Relaxed structures: Sr2TiRuO6

Superlattices of Sr2TiRuO6 and Ba2TiRuO6 were built with (001) interfaces. Each has n planes of Sr and then n of Ba, and n was varied. Each stands free: its atoms and lattice relaxed, so the two kinds of layer share one in-plane lattice. The two pure crystals are given unstrained, in the same structure.

BaSrTiRuO6 (P4mm), 1 + 1 superlattice, spin-polarized, relaxed in PBE (VASP):
{"group": "P4mm", "cell": {"a": 3.972, "c": 8.044}, "sites": [["Ba", "1a", 0, 0, 0.7528], ["O", "1b", 0.5, 0.5, 0.2461], ["O", "1b", 0.5, 0.5, 0.7539], ["O", "2c", 0, 0.5, 0.0079], ["O", "2c", 0, 0.5, 0.4898], ["Ru", "1b", 0.5, 0.5, 0.4978], ["Sr", "1a", 0, 0, 0.2458], ["Ti", "1b", 0.5, 0.5, 0.0081]]}
